Computed properties of Mn3CoO4 (R-3m)

This crystal was modelled from Mn3CuO4 (R-3m; itself made from CuNi3O4 by substitution) by replacing Cu by Co.

The geometry is from PBEsol (Quantum ESPRESSO, 45 Ry cutoff) under symmetry constraints. Values from the machine-learned potential MACE-MPA-0 follow a separate relaxation.

Computing times, on virtual CPUs of a shared server
Method | k-points | One run
PBEsol (Quantum ESPRESSO) | 14×14×14 | 4 min on 16 CPUs
MACE-MPA-0 | n/a | under 1 s on 1 CPU
One run is the wall time to compute the 8-atom cell from scratch, at fixed geometry with those k-points, plus any analysis of its bands, orbitals and charges, which differs between methods.

The density of states is a broadened average over interpolated bands, and can be 20% or more from the value at the Fermi level itself. PBEsol often misses the gap of magnetic compounds like this one. The formation energy's elemental references include antiferromagnetic fcc Mn. The spins were started parallel, and another order may lie lower.

The crystal is trigonal (R-3m). Its primitive cell in extended XYZ format, in Å:
8
Lattice="1.5423 2.6713 0 -1.5423 2.6713 0 0 -1.7808 9.5522" pbc="T T T"
O 0 0 3.543
O 0 1.781 1.128
O 0 1.781 8.425
O 0 3.562 6.009
Mn 0 0 7.303
Mn 0 1.781 4.776
Mn 0 3.562 2.249
Co 0 0 0

Property | PBEsol | MACE-MPA-0
Formation energy (eV/atom) | −1.065 | n/a
Spin moment per atom (μB) | 1.99 | n/a
Volume per atom (Å³) | 9.84 | 11.31
Bulk modulus (GPa) | n/a | 171
Density of states at E_F (states/eV per atom) | 0.73 | n/a

It has no band gap in PBEsol, and the states at the Fermi level are mainly Co d and Mn d.

At 0 K, MACE-MPA-0 finds no imaginary vibration in a supercell of 32 atoms.